Relaxed structures: AlSb

Biaxial strain was applied to AlSb in the (001) plane. Positive strain is tensile. The atoms and the rest of the lattice relaxed, so that the only stress is the imposed one.

AlSb (F-43m), -0.8% biaxial strain in the (001) plane, relaxed in PBEsol (ABINIT):
{"group": "I-4m2", "cell": {"a": 4.321, "c": 6.209}, "sites": [["Al", "2a", 0, 0, 0], ["Sb", "2d", 0, 0.5, 0.75]]}

AlSb (F-43m), +0.8% biaxial strain in the (001) plane, relaxed in PBEsol (ABINIT):
{"group": "I-4m2", "cell": {"a": 4.39, "c": 6.11}, "sites": [["Al", "2a", 0, 0, 0], ["Sb", "2d", 0, 0.5, 0.75]]}

AlSb (F-43m), +1.6% biaxial strain in the (001) plane, relaxed in PBEsol (ABINIT):
{"group": "I-4m2", "cell": {"a": 4.425, "c": 6.059}, "sites": [["Al", "2a", 0, 0, 0], ["Sb", "2d", 0, 0.5, 0.75]]}

AlSb (F-43m), +1.6% biaxial strain in the (001) plane, other dimensions held, relaxed in PBEsol (ABINIT):
{"group": "I-4m2", "cell": {"a": 4.425, "c": 6.159}, "sites": [["Al", "2a", 0, 0, 0], ["Sb", "2d", 0, 0.5, 0.75]]}
